Computed properties of Hf2Co2Zn (Immm)

The starting structure is a calculated one, made by putting other elements into a structure from the Materials Project or the Crystallography Open Database and relaxing it with the learned potential PET-OMat.

We optimised the atoms and lattice with plane-wave r2SCAN in VASP, keeping the symmetry. For comparison we relaxed it with PBEsol (GPAW), the machine-learned potential SevenNet-l3i5 and vdW-DF-cx (VASP).

Computing times, on virtual CPUs of a shared AMD EPYC server
Method | k-points | One run
r2SCAN (VASP) | 11×11×11 | not given
PBEsol (GPAW) | 11×11×11 | 3.7 min on 8 CPUs
vdW-DF-cx (VASP) | 11×11×11 | not given
LAK (VASP) | 11×11×11 | not given
SevenNet-l3i5 | n/a | under 1 s on 1 CPU
PBEsol+DMFT (w2dynamics) | 10×10×10 | not given
One run is the wall time to compute the 5-atom cell from scratch, at fixed geometry with those k-points, plus any analysis of its bands, orbitals and charges, which differs between methods. DMFT's k-points and times are for primitive cells, which can have fewer atoms, and one run covers its bands and all the iterations of its loop.

The properties listed below are for a state with no moment on Co. Optical values are for the mean permittivity over polarisations, from direct transitions, broadened by 0.1 eV or more, and lack excitons, local fields and phonons. They have a k-mesh of their own (20×20×20), which can leave them a few per cent off. Free electrons have Gaussian fillings of 0.2 eV here, and an assumed damping of 0.1 eV. In tests on known metals, the reflectance of orange or red light was typically 5 points off, but up to 30 in coloured ones such as copper and gold. In tests on known crystals, the index and extinction at 193 nm were typically 0.1 off, and at times 0.6.

data_Hf2Co2Zn
_symmetry_space_group_name_H-M 'Immm'
_symmetry_Int_Tables_number 71
_cell_length_a 4.012
_cell_length_b 5.166
_cell_length_c 7.315
_cell_angle_alpha 90
_cell_angle_beta 90
_cell_angle_gamma 90
loop_
_atom_site_label
_atom_site_fract_x
_atom_site_fract_y
_atom_site_fract_z
Co1 0 0.2783 0
Zn1 0.5 0 0
Hf1 0 0 0.2929

At 0 K, SevenNet-l3i5 finds no imaginary vibration in a supercell of 40 atoms.

Formation energy (eV/atom): r2SCAN gives −0.296, PBEsol gives −0.392, SevenNet-l3i5 gives −0.433, vdW-DF-cx gives −0.402
Volume per atom (Å³): r2SCAN gives 15.16, PBEsol gives 15.03, SevenNet-l3i5 gives 15.62, vdW-DF-cx gives 14.98
Reflectance at 589 nm (%): r2SCAN gives 57.0, PBEsol gives 55.5
Refractive index at 589 nm: r2SCAN gives 3.49, PBEsol gives 3.11
Extinction coefficient at 193 nm: r2SCAN gives 2.20, PBEsol gives 2.07
Bulk modulus (GPa): SevenNet-l3i5 gives 159

It has no band gap in r2SCAN, and the states at the Fermi level are mainly Co d and Hf d. In VASP, PBEsol gives a refractive index at 589 nm of 3.40 (while in GPAW it gives 3.11) and an extinction coefficient at 193 nm of 2.29 (while in GPAW it gives 2.07). Dynamical mean-field theory (PBEsol+DMFT in w2dynamics; U = 7.3 eV and J = 0.88 eV on Co d) describes the paramagnet at 600 K. Such results depend on U and J. The paramagnet is a Fermi liquid. It has a mass enhancement of 1.2 and no large unscreened d moment.